Relaxed structures: MgCdZnO3

In MgCdZnO3, one O atom in 12 (next to 1 Cd and 3 Mg) was replaced by N, Cl or Br. All runs used one cell of 24 atoms, in which the atoms and the lattice relaxed.

MgCdZnO3 (P1), relaxed in PBEsol (VASP):
24
Lattice="0.0284 3.3398 5.4314 -0.0277 3.3398 -5.4315 -8.7604 -1.6709 -0.045" pbc="T T T"
Cd -6.697 1.67 -2.803
Cd -1.042 1.669 -2.763
Zn -3.917 3.339 -2.721
O -7.807 0 -2.009
O -4.692 1.669 -1.978
O -7.806 3.34 -2.009
O -2.141 3.339 -1.947
Mg -7.787 -0.001 -0.064
Mg -7.787 3.339 -0.064
Mg -2.009 0 0
Zn -4.834 1.669 0.008
Mg -2.008 3.339 0
Zn -4.834 5.009 0.008
O -6.796 1.669 0.436
O -6.795 5.009 0.436
O -0.986 1.669 0.47
O -0.986 5.009 0.47
O -3.915 -0.001 0.707
O -3.914 3.339 0.707
Cd -6.669 1.67 2.629
Cd -1.014 1.669 2.668
Zn -3.889 3.339 2.71
O -4.664 1.669 3.453
O -2.113 3.339 3.484

N substituting for O (next to 1 Cd and 3 Mg) in MgCdZnO3 (P1), 1 in 12, spin-polarized, relaxed in PBEsol (VASP):
24
Lattice="-0.0249 3.3858 5.3694 0.0307 3.3624 -5.3548 -8.8341 -1.6945 0.0425" pbc="T T T"
Cd -1.107 1.696 -2.77
Cd -6.739 1.621 -2.712
Zn -3.957 3.371 -2.623
O -7.765 3.367 -2.001
O -7.938 -0.004 -1.923
O -4.711 1.667 -1.93
O -2.167 3.35 -1.869
Mg -7.751 3.375 -0.054
Mg -7.885 -0.003 0.053
Mg -2.031 0.055 0.089
Zn -4.877 1.672 0.059
Mg -2.04 3.309 0.085
Zn -4.84 5.066 0.077
N -0.927 5.04 0.439
O -6.828 1.67 0.462
O -6.808 5.072 0.461
O -0.995 1.683 0.571
O -3.956 0.008 0.736
O -3.967 3.352 0.737
Cd -6.767 1.754 2.659
Zn -3.95 3.37 2.733
Cd -1.043 1.685 2.798
O -4.74 1.698 3.441
O -2.165 3.4 3.5

Cl substituting for O (next to 1 Cd and 3 Mg) in MgCdZnO3 (P1), 1 in 12, relaxed in PBEsol (VASP):
24
Lattice="-0.0202 3.4177 5.4893 0.0231 3.4136 -5.4867 -8.9862 -1.7116 0.0348" pbc="T T T"
Cd -6.809 1.662 -2.786
Zn -4.052 3.421 -2.697
Cd -1.014 1.715 -2.316
O -7.954 3.412 -2.094
O -2.219 3.469 -1.967
O -7.921 0.012 -1.89
O -4.753 1.702 -1.941
Mg -7.508 3.421 -0.207
Mg -2.294 0.182 -0.05
Zn -5.001 1.658 0.048
Mg -2.322 3.219 -0.039
Zn -4.946 5.155 0.039
Mg -7.953 -0.004 0.068
O -1.084 1.705 0.408
O -6.939 1.684 0.485
O -6.91 5.149 0.483
Cl -0.896 5.112 0.574
O -4.113 3.395 0.748
O -4.066 0.003 0.766
Cd -1.062 1.707 2.693
Cd -6.861 1.765 2.705
Zn -4.073 3.403 2.768
O -4.817 1.707 3.534
O -2.239 3.37 3.506

Br substituting for O (next to 1 Cd and 3 Mg) in MgCdZnO3 (P1), 1 in 12, relaxed in PBEsol (VASP):
24
Lattice="-0.0398 3.4286 5.4985 0.0406 3.4219 -5.4944 -9.0486 -1.7137 0.0643" pbc="T T T"
Cd -6.852 1.629 -2.789
Zn -4.084 3.432 -2.68
Cd -1.024 1.725 -2.223
O -7.979 3.422 -2.15
O -2.25 3.487 -1.95
O -4.79 1.707 -1.93
O -7.974 0.015 -1.831
Mg -7.447 3.434 -0.274
Mg -2.351 0.201 -0.039
Mg -2.39 3.207 -0.026
Mg -7.996 -0.002 0.126
Zn -5.039 1.651 0.061
Zn -4.975 5.18 0.05
O -1.122 1.711 0.419
O -6.969 1.696 0.492
O -6.936 5.163 0.491
Br -0.825 5.121 0.616
O -4.111 0.005 0.788
O -4.172 3.403 0.766
Cd -1.089 1.715 2.722
Cd -6.929 1.813 2.712
Zn -4.119 3.413 2.788
O -4.88 1.713 3.549
O -2.286 3.377 3.529
